Monoclinic Tl2SnHg2Te4 from first principles

This crystal was derived from Cs2SnZn2Te4 (C2/m) by replacing Cs by Tl, then replacing Zn by Hg.

Our DFT code relaxed the cell in r2SCAN, with our DFT code's soft PAW datasets, plane waves to 500 eV, Gaussian smearing of 0.02 eV. That geometry also served for the hybrid HSE06 (VASP). A copy was also relaxed with PBEsol (our DFT code).

Computing times, on virtual CPUs of a shared AMD EPYC server
Method | k-points | One run
r2SCAN (our DFT code) | 6×6×3 | 1.7 min on 1 CPU
PBEsol (our DFT code) | 6×6×3 | 79 s on 1 CPU
mBJ (VASP) | 6×6×3 | not given
MS0 (VASP) | 6×6×3 | not given
HSE06 (VASP) | 3×3×2 | not given
HISS+SOC (our DFT code) | 4×4×2 | 3.2 min on 8 CPUs
One run is the wall time to compute the 9-atom cell from scratch, at fixed geometry with those k-points, plus any analysis of its bands, orbitals and charges, which differs between methods. Semilocal runs correct the energies, forces and stresses of HISS+SOC (our DFT code) for a coarse k-mesh, and a single run's time leaves them out.

A machine-learned potential finds that this structure, once disturbed, distorts and gains at least 10 meV per atom. Spin-orbit coupling is left out of the properties listed below, though the crystal holds Hg, Te and Tl.

The crystal is monoclinic (C2/m). Its primitive cell in POSCAR format:
Tl2SnHg2Te4
1.0
0 -4.5822 0
-8.4084 2.2911 -0.0071
2.8734 0 -7.8915
Hg Sn Te Tl
2 1 4 2
Direct
0.6713 0.3426 0.9925
0.3287 0.6574 0.0075
0 0 0
0.7953 0.5906 0.789
0.2047 0.4094 0.211
0.511 0.0221 0.742
0.489 0.9779 0.258
0.8793 0.7586 0.4308
0.1207 0.2414 0.5692

Sn has 6 Te at 3.20 to 3.29 Å; Hg has 4 Te at 2.80 to 3.12 Å.

Band gap (eV): r2SCAN gives 0.32, HSE06 gives 0.63, PBEsol gives 0.05
Formation energy (eV/atom): r2SCAN gives −0.234, PBEsol gives −0.176
Volume per atom (Å³): r2SCAN gives 33.79, PBEsol gives 31.50
Bulk modulus (GPa): PBEsol gives 27
Harmonic-mean electron mass (m_e): r2SCAN gives 0.199
Harmonic-mean hole mass (m_e): r2SCAN gives 0.33

In r2SCAN the gap is indirect; the valence edge is mainly Te p; the conduction edge is mainly Hg s and Te p.

At 0 K, r2SCAN finds a vibration that is very soft or unstable, though PBEsol finds no imaginary vibration at the zone centre.